Relaxed structures: RhTe2

A uniaxial stress strained RhTe2 along [010]. Positive strain is tensile. The atoms and the rest of the lattice relaxed, so that the only stress is the imposed one.

RhTe2 (Pnnm), -0.5% uniaxial strain along [010], relaxed in PBEsol (VASP):
{"group": "Pnnm", "cell": {"a": 5.41, "b": 6.369, "c": 4.074}, "sites": [["Rh", "2a", 0, 0, 0], ["Te", "4g", 0.2246, 0.3671, 0]]}

RhTe2 (Pnnm), +0.5% uniaxial strain along [010], relaxed in PBEsol (VASP):
{"group": "Pnnm", "cell": {"a": 5.382, "b": 6.433, "c": 4.068}, "sites": [["Rh", "2a", 0, 0, 0], ["Te", "4g", 0.2239, 0.366, 0]]}

RhTe2 (Pnnm), +1% uniaxial strain along [010], relaxed in PBEsol (VASP):
{"group": "Pnnm", "cell": {"a": 5.369, "b": 6.465, "c": 4.064}, "sites": [["Rh", "2a", 0, 0, 0], ["Te", "4g", 0.2236, 0.3655, 0]]}

RhTe2 (Pnnm), +1% uniaxial strain along [010], other dimensions held, relaxed in PBEsol (VASP):
{"group": "Pnnm", "cell": {"a": 5.396, "b": 6.465, "c": 4.071}, "sites": [["Rh", "2a", 0, 0, 0], ["Te", "4g", 0.2238, 0.3659, 0]]}
